Relaxed structures: Mo2Zn

The outermost plane of Mo on both faces of a (10-10) film of Mo2Zn was replaced by Al, Nb or W. The film has 9 atoms in its cell. They relaxed, at the in-plane lattice that an earlier step gave it.

A (10-10) film of Mo2Zn, about 12 Å thick ({211} on the underlying cubic axes), relaxed in PBEsol:
9
Lattice="4.4163 0 0 0 2.6291 0 0 0 23.2024" pbc="T T F"
Mo 0 1.118 6.736
Zn 2.208 2.533 7.627
Mo 0 1.784 9.036
Mo 2.208 0.969 10.358
Zn 0 0 11.601
Mo 2.208 1.661 12.845
Mo 0 0.845 14.166
Zn 2.208 0.096 15.576
Mo 0 1.511 16.467

A (10-10) film of Mo2Zn, about 12 Å thick ({211} on the underlying cubic axes), with Al for the outermost Mo, relaxed in PBEsol:
9
Lattice="4.4163 0 0 0 2.6291 0 0 0 22.7313" pbc="T T F"
Al 0 0.516 6.255
Zn 2.208 0.047 7.643
Mo 0 1.615 8.795
Mo 2.208 0.996 10.101
Zn 0 0 11.366
Mo 2.208 1.633 12.63
Mo 0 1.014 13.936
Zn 2.208 2.582 15.089
Al 0 2.113 16.476

A (10-10) film of Mo2Zn, about 12 Å thick ({211} on the underlying cubic axes), with Nb for the outermost Mo, spin-polarized, relaxed in PBEsol:
9
Lattice="4.4163 0 0 0 2.6291 0 0 0 22.7313" pbc="T T F"
Nb 0 1.03 6.388
Zn 2.208 2.49 7.492
Mo 0 1.75 8.809
Mo 2.208 0.974 10.121
Zn 0 0 11.366
Mo 2.208 1.655 12.61
Mo 0 0.879 13.923
Zn 2.208 0.139 15.24
Nb 0 1.599 16.343

A (10-10) film of Mo2Zn, about 12 Å thick ({211} on the underlying cubic axes), with W for the outermost Mo, relaxed in PBEsol:
9
Lattice="4.4163 0 0 0 2.6291 0 0 0 22.7313" pbc="T T F"
W 0 1.074 6.495
Zn 2.208 2.467 7.338
Mo 0 1.797 8.811
Mo 2.208 0.969 10.123
Zn 0 0 11.366
Mo 2.208 1.661 12.608
Mo 0 0.832 13.92
Zn 2.208 0.162 15.394
W 0 1.555 16.237
